Crystal record: SrHfRu4Si4 (C2/m)

The starting structure is that of GdPd2Si2 (I4/mmm), with Gd replaced by equal parts of Sr and Hf and Pd replaced by Ru in one ordered arrangement.

How was it computed?
We optimised the atoms and lattice with plane-wave PBEsol in VASP, keeping the symmetry. For comparison we relaxed it with the machine-learned potential PET-MAD-S 1.6.

Computing times, on virtual CPUs of a shared server
Method | k-points | One run
PBEsol (VASP) | 8×8×4 | 5.5 min on 2 CPUs
PET-MAD-S 1.6 | n/a | under 1 s on 1 CPU
One run is the wall time to compute the 10-atom cell from scratch, at fixed geometry with those k-points, plus any analysis of its bands, orbitals and charges, which differs between methods.

The density of states is a broadened average over interpolated bands, and can be 20% or more from the value at the Fermi level itself.

Where are the atoms?
The crystal is monoclinic (C2/m). Its primitive cell in POSCAR format:
SrHfRu4Si4
1.0
5.1496 -2.0637 -0.089
5.1496 2.0637 -0.089
-3.1921 0 7.6533
Si Sr Ru Hf
4 1 4 1
Direct
0.3698 0.3698 0.6838
0.63 0.63 0.8125
0.37 0.37 0.1875
0.6302 0.6302 0.3162
0 0 0
0.2448 0.2448 0.8693
0.7443 0.7443 0.6186
0.2557 0.2557 0.3814
0.7552 0.7552 0.1307
0 0 0.5

What does the calculation predict?
Formation energy (eV/atom): PBEsol gives −0.674, PET-MAD-S 1.6 gives −0.698
Volume per atom (Å³): PBEsol gives 16.15, PET-MAD-S 1.6 gives 16.30
Bulk modulus (GPa): PBEsol gives 165, PET-MAD-S 1.6 gives 151
Density of states at E_F (states/eV per atom): PBEsol gives 0.49
Shear modulus (GPa): PBEsol gives 75, PET-MAD-S 1.6 gives 72
Highest phonon at Γ (cm⁻¹): PBEsol gives 430, PET-MAD-S 1.6 gives 417

It has no band gap in PBEsol, and the states at the Fermi level are mainly Ru d.

What is known of its stability?
At 0 K, PBEsol finds no imaginary vibration at the zone centre.